Relaxed structures: VO2

In VO2, one V atom in 8 was replaced by Cr, Ge or Sb. All runs used one cell of 24 atoms, in which the atoms and the lattice relaxed.

Cr substituting for V in VO2 (P42/mnm), 1 in 8, spin-polarized, relaxed in PBEsol (Quantum ESPRESSO):
{"group": "Immm", "cell": {"a": 6.394, "b": 6.407, "c": 11.247}, "sites": [["Cr", "2a", 0, 0, 0], ["O", "4g", 0, 0.2992, 0], ["O", "4h", 0, 0.2991, 0.5], ["O", "8l", 0, 0.3008, 0.2507], ["O", "8m", 0.2, 0, 0.128], ["O", "8m", 0.2009, 0, 0.3751], ["V", "2c", 0, 0, 0.5], ["V", "4i", 0, 0, 0.2494], ["V", "4j", 0, 0.5, 0.1229], ["V", "4j", 0, 0.5, 0.3755]]}

Ge substituting for V in VO2 (P42/mnm), 1 in 8, spin-polarized, relaxed in PBEsol (Quantum ESPRESSO):
{"group": "Immm", "cell": {"a": 6.388, "b": 6.406, "c": 11.31}, "sites": [["Ge", "2a", 0, 0, 0], ["O", "4g", 0, 0.3026, 0], ["O", "4h", 0, 0.2982, 0.5], ["O", "8l", 0, 0.3003, 0.2516], ["O", "8m", 0.1958, 0, 0.1243], ["O", "8m", 0.2025, 0, 0.3728], ["V", "2c", 0, 0, 0.5], ["V", "4i", 0, 0, 0.2557], ["V", "4j", 0, 0.5, 0.1252], ["V", "4j", 0, 0.5, 0.3751]]}
